Computed properties of Ba4GeTeBr2 (P2/m)

This crystal was modelled from Ba4GeTeI2 (P2/m) by replacing I by Br.

Method
We optimised the atoms and lattice with plane-wave r2SCAN in VASP, keeping the symmetry. We then ran the hybrid HSE06 (PySCF) on the result. For comparison we relaxed it with PBEsol (VASP) and the machine-learned potential SevenNet-l3i5.

Computing times, on virtual CPUs of a shared Intel Xeon server
Method | k-points | One run
r2SCAN (VASP) | 3×5×3 | not given
r2SCAN (GPAW) | 3×5×3 | 4.8 min on 2 CPUs
PBEsol (VASP) | 3×5×3 | not given
SCAN (GPAW) | 3×5×3 | 4.2 min on 2 CPUs
HSE06 (PySCF) | 2×3×2 | not given
HSEsol (VASP) | 2×3×2 | not given
SevenNet-l3i5 | n/a | under 1 s on 1 CPU
One run is the wall time to compute the 8-atom cell from scratch, at fixed geometry with those k-points, plus any analysis of its bands, orbitals and charges, which differs between methods.

Spin-orbit coupling is left out of the properties listed below, though the crystal holds Te. The formation energy's elemental references include the Br2 molecule.

Structure
The crystal is monoclinic (P2/m). Its primitive cell in extended XYZ format, in Å:
8
Lattice="8.5996 0 0.0008 0 4.9198 0 -2.8385 0 7.8077" pbc="T T T"
Ge 0 0 0
Te 4.3 2.46 0
Br -1.419 2.46 3.904
Br 2.881 0 3.904
Ba -0.168 0 6.02
Ba 5.929 0 1.789
Ba 1.307 2.46 1.774
Ba 4.455 2.46 6.035

Properties
Band gap (eV): r2SCAN gives 0.10, HSE06 gives 0.56, PBEsol gives 0.00
Formation energy (eV/atom): r2SCAN gives −1.775, PBEsol gives −1.541, SevenNet-l3i5 gives −1.543
Volume per atom (Å³): r2SCAN gives 41.29, PBEsol gives 38.84, SevenNet-l3i5 gives 41.33
Bulk modulus (GPa): r2SCAN gives 22, PBEsol gives 22, SevenNet-l3i5 gives 23
Shear modulus (GPa): r2SCAN gives 13, PBEsol gives 13, SevenNet-l3i5 gives 10
Debye temperature from elasticity (K): r2SCAN gives 161, PBEsol gives 159, SevenNet-l3i5 gives 146

The r2SCAN gap is so narrow that the bands may be crossed or inverted.

Stability
At 0 K, SevenNet-l3i5 finds it unstable, with imaginary vibration in a supercell of 64 atoms (down to 51i cm⁻¹).